Crystal record: YSbV2O8 (I-4m2)

This crystal was derived from YBiV2O8 (I-4m2) by replacing Bi by Sb.

Method
We optimised the atoms and lattice with plane-wave r2SCAN in our DFT code, keeping the symmetry. For comparison we relaxed it with the hybrid HSE06 (our DFT code) and PBEsol (our DFT code).

Computing times, on virtual CPUs of a shared AMD EPYC server
Method | k-points | One run
r2SCAN (our DFT code) | 5×5×5 | 34 s on 1 CPU
PBEsol (our DFT code) | 5×5×5 | 23 s on 1 CPU
r2SCAN+D3(BJ)-ATM (our DFT code) | 5×5×5 | 22 s on 1 CPU
DD-r2SCANH+SOC (our DFT code) | 3×3×3 | 2.2 min on 4 CPUs
HSE06 (our DFT code) | 3×3×3 | 45 s on 1 CPU
One run is the wall time to compute the 12-atom cell from scratch, at fixed geometry with those k-points, plus any analysis of its bands, orbitals and charges, which differs between methods. One run of DD-r2SCANH+SOC (our DFT code) leaves out the run for its permittivity. Semilocal runs correct the energies, forces and stresses of HSE06 (our DFT code) for a coarse k-mesh, and a single run's time leaves them out.

A machine-learned potential finds that this structure, once disturbed, distorts and gains at least 8 meV per atom. Spin-orbit coupling is left out of the properties listed below, though the crystal holds Sb. The HSE06 k-mesh is coarse, which can put its gap about 0.05 eV off.

Properties
Band gap (eV): r2SCAN gives 2.43, HSE06 gives 3.52, PBEsol gives 2.17
Formation energy (eV/atom): r2SCAN gives −2.638, HSE06 gives −2.508, PBEsol gives −2.508
Volume per atom (Å³): r2SCAN gives 13.41, HSE06 gives 13.38, PBEsol gives 13.29
Harmonic-mean electron mass (m_e): r2SCAN gives 1.547, PBEsol gives 1.440

In r2SCAN the gap is indirect; the valence edge is mainly O p and Sb s; the conduction edge is mainly V d.

Stability
At 0 K, r2SCAN finds it unstable, with imaginary vibration at the zone centre (down to 109i cm⁻¹), though local-orbital LDA in the program CP2K finds no imaginary vibration at the zone centre.

Structure
The crystal is tetragonal (I-4m2). Its primitive cell in fractional coordinates:
a, b, c = 5.953, 5.953, 5.953 Å; α, β, γ = 106.39°, 106.39°, 115.82°
O 0.8578 0.6743 0.1835
O 0.3257 0.5092 0.1835
O 0.4908 0.6743 0.8165
O 0.3257 0.1422 0.8165
O 0.3924 0.0766 0.3158
O 0.9234 0.2392 0.3158
O 0.7608 0.0766 0.6842
O 0.9234 0.6076 0.6842
V 0.5 0.5 0
V 0.75 0.25 0.5
Y 0 0 0
Sb 0.25 0.75 0.5